Relaxed structures: SnSi4C5

In SnSi4C5, one C atom in 20 (site 3 of 5) was replaced by B, N or P. All runs used one cell of 40 atoms, in which the atoms and the lattice relaxed.

B substituting for C (site 3 of 5) in SnSi4C5 (P3m1), 1 in 20, relaxed in PBEsol (Quantum ESPRESSO):
{"group": "P3m1", "cell": {"a": 6.36, "c": 13.138}, "sites": [["B", "1a", 0, 0, 0.1495], ["C", "1a", 0, 0, 0.7672], ["C", "1b", "1/3", "2/3", 0.5307], ["C", "1b", "1/3", "2/3", 0.9581], ["C", "1c", "2/3", "1/3", 0.3411], ["C", "3d", 0.0001, 0.5001, 0.1498], ["C", "3d", 0.0003, 0.5001, 0.7669], ["C", "3d", 0.1684, 0.3369, 0.3434], ["C", "3d", 0.3337, 0.1668, 0.5288], ["C", "3d", 0.336, 0.168, 0.9562], ["Si", "1a", 0, 0, 0.0025], ["Si", "1b", "1/3", "2/3", 0.3901], ["Si", "1b", "1/3", "2/3", 0.8136], ["Si", "1c", "2/3", "1/3", 0.1961], ["Si", "3d", 0.1691, 0.3381, 0.1981], ["Si", "3d", 0.3333, 0.1666, 0.3873], ["Si", "3d", 0.3347, 0.1673, 0.8131], ["Si", "3d", 0.5003, 0.0006, 0.0052], ["Sn", "1a", 0, 0, 0.6008], ["Sn", "3d", 0.5002, 0.0004, 0.6013]]}

N substituting for C (site 3 of 5) in SnSi4C5 (P3m1), 1 in 20, relaxed in PBEsol (Quantum ESPRESSO):
{"group": "P3m1", "cell": {"a": 6.345, "c": 13.007}, "sites": [["C", "1a", 0, 0, 0.7679], ["C", "1b", "1/3", "2/3", 0.5275], ["C", "1b", "1/3", "2/3", 0.9592], ["C", "1c", "2/3", "1/3", 0.3409], ["C", "3d", 0.1653, 0.3306, 0.3405], ["C", "3d", 0.3315, 0.1657, 0.9602], ["C", "3d", 0.3335, 0.1667, 0.529], ["C", "3d", 0.5001, 0.0001, 0.7686], ["C", "3d", 0.5005, 0.0009, 0.1496], ["N", "1a", 0, 0, 0.1491], ["Si", "1a", 0, 0, 0.0056], ["Si", "1b", "1/3", "2/3", 0.3852], ["Si", "1b", "1/3", "2/3", 0.8138], ["Si", "1c", "2/3", "1/3", 0.1962], ["Si", "3d", 0.1715, 0.3429, 0.1975], ["Si", "3d", 0.3324, 0.1662, 0.8138], ["Si", "3d", 0.3333, 0.1667, 0.3877], ["Si", "3d", 0.5001, 0.0003, 0.0053], ["Sn", "1a", 0, 0, 0.5995], ["Sn", "3d", 0.0005, 0.5002, 0.5997]]}

P substituting for C (site 3 of 5) in SnSi4C5 (P3m1), 1 in 20, relaxed in PBEsol (Quantum ESPRESSO):
{"group": "P3m1", "cell": {"a": 6.414, "c": 13.148}, "sites": [["C", "1a", 0, 0, 0.767], ["C", "1b", "1/3", "2/3", 0.533], ["C", "1b", "1/3", "2/3", 0.958], ["C", "1c", "2/3", "1/3", 0.3413], ["C", "3d", 0.0005, 0.5002, 0.7664], ["C", "3d", 0.1684, 0.3369, 0.3461], ["C", "3d", 0.334, 0.167, 0.5296], ["C", "3d", 0.3372, 0.1686, 0.9549], ["C", "3d", 0.5014, 0.0028, 0.1492], ["P", "1a", 0, 0, 0.152], ["Si", "1a", 0, 0, 0.9867], ["Si", "1b", "1/3", "2/3", 0.3933], ["Si", "1b", "1/3", "2/3", 0.8123], ["Si", "1c", "2/3", "1/3", 0.1969], ["Si", "3d", 0, 0.5, 0.0045], ["Si", "3d", 0.1878, 0.3755, 0.2045], ["Si", "3d", 0.3338, 0.1669, 0.3889], ["Si", "3d", 0.3363, 0.1681, 0.8103], ["Sn", "1a", 0, 0, 0.5981], ["Sn", "3d", 0.5005, 0.001, 0.5994]]}
